Computed properties of LaAgSeS (P3m1)

LaAgSeS was built from YAgS2 (P3m1) by making a 3 + 3 superlattice of S and Se (0001) planes (on the ordered crystal's own axes), then replacing Y by La.

HSE06: hybrid DFT (our DFT code), gave the structure
r2SCAN: meta-GGA DFT (our DFT code), relaxed for itself
r2SCAN+SOC: meta-GGA DFT (our DFT code), relaxed for itself

Computing times, on virtual CPUs of a shared AMD EPYC server
Method | k-points | One run
HSE06 (our DFT code) | 4×4×1 | 63 s on 2 CPUs
r2SCAN (our DFT code) | 8×8×2 | 1.8 min on 1 CPU
rMS-RPBEl (VASP) | 8×8×2 | not given
r2SCAN+SOC (our DFT code) | 8×8×2 | 2.5 min on 2 CPUs
HSEsol (our DFT code) | 4×4×1 | 58 s on 2 CPUs
One run is the wall time to compute the 12-atom cell from scratch, at fixed geometry with those k-points, plus any analysis of its bands, orbitals and charges, which differs between methods. Semilocal runs correct the energies, forces and stresses of HSE06 (our DFT code) and HSEsol (our DFT code) for a coarse k-mesh, and a single run's time leaves them out.

The formation energy's elemental references include the S8 molecule. The HSE06 k-mesh is coarse, which can put its gap about 0.05 eV off.

The crystal is trigonal (P3m1). Its primitive cell in POSCAR format:
LaAgSeS
1.0
-2.1676 3.7544 0
-2.1676 -3.7544 0
0 0 20.2531
Se S La Ag
3 3 3 3
Direct
0 0 0.2052
0 0 0.55
0.6667 0.3333 0.3876
0 0 0.8755
0.6667 0.3333 0.05
0.6667 0.3333 0.7298
0.3333 0.6667 0.1287
0.3333 0.6667 0.4738
0.3333 0.6667 0.809
0 0 0.9997
0 0 0.3347
0 0 0.6798

At 0 K, HSE06 finds no imaginary vibration at the zone centre, though PBEsol in our DFT code finds a vibration that is very soft or unstable.

Band gap (eV): HSE06 gives 2.80, r2SCAN gives 2.27, r2SCAN+SOC gives 2.19
Formation energy (eV/atom): HSE06 gives −1.518, r2SCAN gives −1.536, r2SCAN+SOC gives −1.535
Volume per atom (Å³): HSE06 gives 27.47, r2SCAN gives 27.30, r2SCAN+SOC gives 27.28
Harmonic-mean electron mass (m_e): r2SCAN gives 0.486, r2SCAN+SOC gives 0.485
Harmonic-mean hole mass (m_e): r2SCAN gives 0.68, r2SCAN+SOC gives 0.62

In HSE06 the gap is direct.